Relaxed structures: MgZrZn

Biaxial strain was applied to MgZrZn in the (001) plane. Positive strain is tensile. The atoms and the rest of the lattice relaxed, so that the only stress is the imposed one.

MgZrZn (P4/nmm), relaxed in HSE12s (our DFT code):
{"group": "P4/nmm", "origin": 2, "cell": {"a": 3.169, "c": 11.932}, "sites": [["Mg", "2c", 0.25, 0.25, 0.9058], ["Zn", "2c", 0.25, 0.25, 0.2408], ["Zr", "2c", 0.25, 0.25, 0.5945]]}

MgZrZn (P4/nmm), relaxed in LDA (CP2K):
{"group": "P4/nmm", "origin": 2, "cell": {"a": 3.061, "c": 11.973}, "sites": [["Mg", "2c", 0.25, 0.25, 0.903], ["Zn", "2c", 0.25, 0.25, 0.2439], ["Zr", "2c", 0.25, 0.25, 0.5964]]}

MgZrZn (P4/nmm), +1.2% biaxial strain in the (001) plane, relaxed in r2SCAN (our DFT code):
{"group": "P4/nmm", "origin": 2, "cell": {"a": 3.159, "c": 11.853}, "sites": [["Mg", "2c", 0.25, 0.25, 0.9051], ["Zn", "2c", 0.25, 0.25, 0.2391], ["Zr", "2c", 0.25, 0.25, 0.598]]}

MgZrZn (P4/nmm), +1.2% biaxial strain in the (001) plane, relaxed in PBEsol (our DFT code):
{"group": "P4/nmm", "origin": 2, "cell": {"a": 3.126, "c": 11.844}, "sites": [["Mg", "2c", 0.25, 0.25, 0.9041], ["Zn", "2c", 0.25, 0.25, 0.2417], ["Zr", "2c", 0.25, 0.25, 0.5969]]}

MgZrZn (P4/nmm), +1.2% biaxial strain in the (001) plane, relaxed in HSE12s (our DFT code):
{"group": "P4/nmm", "origin": 2, "cell": {"a": 3.207, "c": 11.769}, "sites": [["Mg", "2c", 0.25, 0.25, 0.9057], ["Zn", "2c", 0.25, 0.25, 0.2404], ["Zr", "2c", 0.25, 0.25, 0.5947]]}

MgZrZn (P4/nmm), +1.2% biaxial strain in the (001) plane, relaxed in HSE06 (our DFT code):
{"group": "P4/nmm", "origin": 2, "cell": {"a": 3.201, "c": 11.732}, "sites": [["Mg", "2c", 0.25, 0.25, 0.9053], ["Zn", "2c", 0.25, 0.25, 0.24], ["Zr", "2c", 0.25, 0.25, 0.5952]]}

MgZrZn (P4/nmm), +1.2% biaxial strain in the (001) plane, relaxed in LDA (CP2K):
{"group": "P4/nmm", "origin": 2, "cell": {"a": 3.098, "c": 11.807}, "sites": [["Mg", "2c", 0.25, 0.25, 0.9029], ["Zn", "2c", 0.25, 0.25, 0.2439], ["Zr", "2c", 0.25, 0.25, 0.5967]]}

MgZrZn (P4/nmm), +2.4% biaxial strain in the (001) plane, relaxed in r2SCAN (our DFT code):
{"group": "P4/nmm", "origin": 2, "cell": {"a": 3.196, "c": 11.506}, "sites": [["Mg", "2c", 0.25, 0.25, 0.9051], ["Zn", "2c", 0.25, 0.25, 0.2389], ["Zr", "2c", 0.25, 0.25, 0.5996]]}

MgZrZn (P4/nmm), +2.4% biaxial strain in the (001) plane, relaxed in PBEsol (our DFT code):
{"group": "P4/nmm", "origin": 2, "cell": {"a": 3.163, "c": 11.56}, "sites": [["Mg", "2c", 0.25, 0.25, 0.9042], ["Zn", "2c", 0.25, 0.25, 0.2413], ["Zr", "2c", 0.25, 0.25, 0.5981]]}

MgZrZn (P4/nmm), +2.4% biaxial strain in the (001) plane, relaxed in HSE12s (our DFT code):
{"group": "P4/nmm", "origin": 2, "cell": {"a": 3.245, "c": 11.328}, "sites": [["Mg", "2c", 0.25, 0.25, 0.9061], ["Zn", "2c", 0.25, 0.25, 0.2398], ["Zr", "2c", 0.25, 0.25, 0.5965]]}

MgZrZn (P4/nmm), +2.4% biaxial strain in the (001) plane, relaxed in HSE06 (our DFT code):
{"group": "P4/nmm", "origin": 2, "cell": {"a": 3.239, "c": 11.276}, "sites": [["Mg", "2c", 0.25, 0.25, 0.9059], ["Zn", "2c", 0.25, 0.25, 0.2396], ["Zr", "2c", 0.25, 0.25, 0.5971]]}

MgZrZn (P4/nmm), +2.4% biaxial strain in the (001) plane, relaxed in LDA (CP2K):
{"group": "P4/nmm", "origin": 2, "cell": {"a": 3.135, "c": 11.529}, "sites": [["Mg", "2c", 0.25, 0.25, 0.903], ["Zn", "2c", 0.25, 0.25, 0.2436], ["Zr", "2c", 0.25, 0.25, 0.5979]]}

MgZrZn (P4/nmm), +3.6% biaxial strain in the (001) plane, relaxed in r2SCAN (our DFT code):
{"group": "P4/nmm", "origin": 2, "cell": {"a": 3.234, "c": 11.207}, "sites": [["Mg", "2c", 0.25, 0.25, 0.9049], ["Zn", "2c", 0.25, 0.25, 0.2393], ["Zr", "2c", 0.25, 0.25, 0.6007]]}

MgZrZn (P4/nmm), +3.6% biaxial strain in the (001) plane, relaxed in PBEsol (our DFT code):
{"group": "P4/nmm", "origin": 2, "cell": {"a": 3.2, "c": 11.26}, "sites": [["Mg", "2c", 0.25, 0.25, 0.9042], ["Zn", "2c", 0.25, 0.25, 0.2414], ["Zr", "2c", 0.25, 0.25, 0.5995]]}

MgZrZn (P4/nmm), +3.6% biaxial strain in the (001) plane, relaxed in BEEF-vdW (VASP):
{"group": "P4/nmm", "origin": 2, "cell": {"a": 3.255, "c": 11.356}, "sites": [["Mg", "2c", 0.25, 0.25, 0.9067], ["Zn", "2c", 0.25, 0.25, 0.2401], ["Zr", "2c", 0.25, 0.25, 0.5987]]}

MgZrZn (P4/nmm), +3.6% biaxial strain in the (001) plane, relaxed in HSE12s (our DFT code):
{"group": "P4/nmm", "origin": 2, "cell": {"a": 3.283, "c": 11.105}, "sites": [["Mg", "2c", 0.25, 0.25, 0.9048], ["Zn", "2c", 0.25, 0.25, 0.2421], ["Zr", "2c", 0.25, 0.25, 0.5964]]}

MgZrZn (P4/nmm), +3.6% biaxial strain in the (001) plane, relaxed in HSE06 (our DFT code):
{"group": "P4/nmm", "origin": 2, "cell": {"a": 3.277, "c": 11.076}, "sites": [["Mg", "2c", 0.25, 0.25, 0.9043], ["Zn", "2c", 0.25, 0.25, 0.2424], ["Zr", "2c", 0.25, 0.25, 0.5967]]}

MgZrZn (P4/nmm), +3.6% biaxial strain in the (001) plane, relaxed in LDA (CP2K):
{"group": "P4/nmm", "origin": 2, "cell": {"a": 3.172, "c": 11.237}, "sites": [["Mg", "2c", 0.25, 0.25, 0.9034], ["Zn", "2c", 0.25, 0.25, 0.2434], ["Zr", "2c", 0.25, 0.25, 0.5993]]}

MgZrZn (P4/nmm), +3.6% biaxial strain in the (001) plane, other dimensions held, relaxed in r2SCAN (our DFT code):
{"group": "P4/nmm", "origin": 2, "cell": {"a": 3.234, "c": 12.012}, "sites": [["Mg", "2c", 0.25, 0.25, 0.9013], ["Zn", "2c", 0.25, 0.25, 0.2444], ["Zr", "2c", 0.25, 0.25, 0.596]]}

MgZrZn (P4/nmm), +3.6% biaxial strain in the (001) plane, other dimensions held, relaxed in PBEsol (our DFT code):
{"group": "P4/nmm", "origin": 2, "cell": {"a": 3.2, "c": 11.998}, "sites": [["Mg", "2c", 0.25, 0.25, 0.9004], ["Zn", "2c", 0.25, 0.25, 0.2467], ["Zr", "2c", 0.25, 0.25, 0.595]]}

MgZrZn (P4/nmm), +3.6% biaxial strain in the (001) plane, other dimensions held, relaxed in HSE12s (our DFT code):
{"group": "P4/nmm", "origin": 2, "cell": {"a": 3.283, "c": 11.938}, "sites": [["Mg", "2c", 0.25, 0.25, 0.9008], ["Zn", "2c", 0.25, 0.25, 0.2474], ["Zr", "2c", 0.25, 0.25, 0.5921]]}

MgZrZn (P4/nmm), +3.6% biaxial strain in the (001) plane, other dimensions held, relaxed in HSE06 (our DFT code):
{"group": "P4/nmm", "origin": 2, "cell": {"a": 3.277, "c": 11.891}, "sites": [["Mg", "2c", 0.25, 0.25, 0.9004], ["Zn", "2c", 0.25, 0.25, 0.247], ["Zr", "2c", 0.25, 0.25, 0.5926]]}

MgZrZn (P4/nmm), +3.6% biaxial strain in the (001) plane, other dimensions held, relaxed in LDA (CP2K):
{"group": "P4/nmm", "origin": 2, "cell": {"a": 3.172, "c": 11.969}, "sites": [["Mg", "2c", 0.25, 0.25, 0.8984], ["Zn", "2c", 0.25, 0.25, 0.2494], ["Zr", "2c", 0.25, 0.25, 0.5947]]}
